Relaxed structures: In3Al5N7P

One point defect at a time was put into In3Al5N7P: Al vacancy (site 5 of 5); In-on-Al antisite (site 5 of 5). The perfect cell has 48 atoms. Its lattice was held, and the atoms relaxed.

A neutral Al vacancy (site 5 of 5) in In3Al5N7P (P3m1), 48-atom cell, relaxed in r2SCAN (VASP):
{"group": "P31m", "cell": {"a": 5.691, "c": 22.465}, "sites": [["Al", "1a", 0, 0, 0.1397], ["Al", "1a", 0, 0, 0.3847], ["Al", "1a", 0, 0, 0.6295], ["Al", "2b", "1/3", "2/3", 0.1383], ["Al", "2b", "1/3", "2/3", 0.3847], ["Al", "2b", "1/3", "2/3", 0.631], ["Al", "2b", "1/3", "2/3", 0.85], ["Al", "3c", 0, 0.6731, 0.738], ["In", "3c", 0, 0.6658, 0.2618], ["In", "3c", 0, 0.6662, 0.5076], ["In", "3c", 0, 0.7143, 0.016], ["N", "1a", 0, 0, 0.2227], ["N", "1a", 0, 0, 0.4687], ["N", "1a", 0, 0, 0.7139], ["N", "2b", "1/3", "2/3", 0.2219], ["N", "2b", "1/3", "2/3", 0.4686], ["N", "2b", "1/3", "2/3", 0.7173], ["N", "3c", 0, 0.6649, 0.1142], ["N", "3c", 0, 0.6655, 0.6083], ["N", "3c", 0, 0.6666, 0.3604], ["N", "3c", 0, 0.6895, 0.8242], ["P", "1a", 0, 0, 0.8563], ["P", "2b", "1/3", "2/3", 0.9543]]}

A neutral Al vacancy (site 5 of 5) in In3Al5N7P (P3m1), 48-atom cell, relaxed in PBEsol (VASP):
{"group": "P31m", "cell": {"a": 5.677, "c": 22.512}, "sites": [["Al", "1a", 0, 0, 0.1396], ["Al", "1a", 0, 0, 0.3845], ["Al", "1a", 0, 0, 0.6291], ["Al", "2b", "1/3", "2/3", 0.1383], ["Al", "2b", "1/3", "2/3", 0.3845], ["Al", "2b", "1/3", "2/3", 0.6307], ["Al", "2b", "1/3", "2/3", 0.8497], ["Al", "3c", 0, 0.6734, 0.738], ["In", "3c", 0, 0.6659, 0.2621], ["In", "3c", 0, 0.6662, 0.5078], ["In", "3c", 0, 0.714, 0.0166], ["N", "1a", 0, 0, 0.2228], ["N", "1a", 0, 0, 0.4688], ["N", "1a", 0, 0, 0.7136], ["N", "2b", "1/3", "2/3", 0.2221], ["N", "2b", "1/3", "2/3", 0.4686], ["N", "2b", "1/3", "2/3", 0.7173], ["N", "3c", 0, 0.6649, 0.1141], ["N", "3c", 0, 0.6653, 0.6078], ["N", "3c", 0, 0.6667, 0.3602], ["N", "3c", 0, 0.6923, 0.8243], ["P", "1a", 0, 0, 0.857], ["P", "2b", "1/3", "2/3", 0.9544]]}

A neutral In-on-Al antisite (site 5 of 5) in In3Al5N7P (P3m1), 48-atom cell, relaxed in r2SCAN (VASP):
{"group": "P31m", "cell": {"a": 5.691, "c": 22.465}, "sites": [["Al", "1a", 0, 0, 0.1401], ["Al", "1a", 0, 0, 0.3836], ["Al", "1a", 0, 0, 0.626], ["Al", "2b", "1/3", "2/3", 0.1419], ["Al", "2b", "1/3", "2/3", 0.3836], ["Al", "2b", "1/3", "2/3", 0.6254], ["Al", "2b", "1/3", "2/3", 0.838], ["Al", "3c", 0, 0.6652, 0.7323], ["In", "1a", 0, 0, 0.8524], ["In", "3c", 0, 0.6408, 0.02], ["In", "3c", 0, 0.6668, 0.5047], ["In", "3c", 0, 0.6678, 0.2626], ["N", "1a", 0, 0, 0.2227], ["N", "1a", 0, 0, 0.4665], ["N", "1a", 0, 0, 0.7104], ["N", "2b", "1/3", "2/3", 0.2242], ["N", "2b", "1/3", "2/3", 0.4665], ["N", "2b", "1/3", "2/3", 0.709], ["N", "3c", 0, 0.6409, 0.8161], ["N", "3c", 0, 0.6639, 0.1174], ["N", "3c", 0, 0.6669, 0.36], ["N", "3c", 0, 0.6671, 0.6028], ["P", "1a", 0, 0, 0.9648], ["P", "2b", "1/3", "2/3", 0.9445]]}

A neutral In-on-Al antisite (site 5 of 5) in In3Al5N7P (P3m1), 48-atom cell, relaxed in PBEsol (VASP):
{"group": "P31m", "cell": {"a": 5.677, "c": 22.512}, "sites": [["Al", "1a", 0, 0, 0.1412], ["Al", "1a", 0, 0, 0.3837], ["Al", "1a", 0, 0, 0.625], ["Al", "2b", "1/3", "2/3", 0.1427], ["Al", "2b", "1/3", "2/3", 0.3836], ["Al", "2b", "1/3", "2/3", 0.6245], ["Al", "2b", "1/3", "2/3", 0.8369], ["Al", "3c", 0, 0.6658, 0.7313], ["In", "1a", 0, 0, 0.8516], ["In", "3c", 0, 0.6413, 0.0215], ["In", "3c", 0, 0.6668, 0.5047], ["In", "3c", 0, 0.6677, 0.2635], ["N", "1a", 0, 0, 0.2239], ["N", "1a", 0, 0, 0.4667], ["N", "1a", 0, 0, 0.7094], ["N", "2b", "1/3", "2/3", 0.2252], ["N", "2b", "1/3", "2/3", 0.4667], ["N", "2b", "1/3", "2/3", 0.7084], ["N", "3c", 0, 0.6429, 0.8153], ["N", "3c", 0, 0.6647, 0.1185], ["N", "3c", 0, 0.6669, 0.3602], ["N", "3c", 0, 0.6671, 0.6022], ["P", "1a", 0, 0, 0.9635], ["P", "2b", "1/3", "2/3", 0.9438]]}
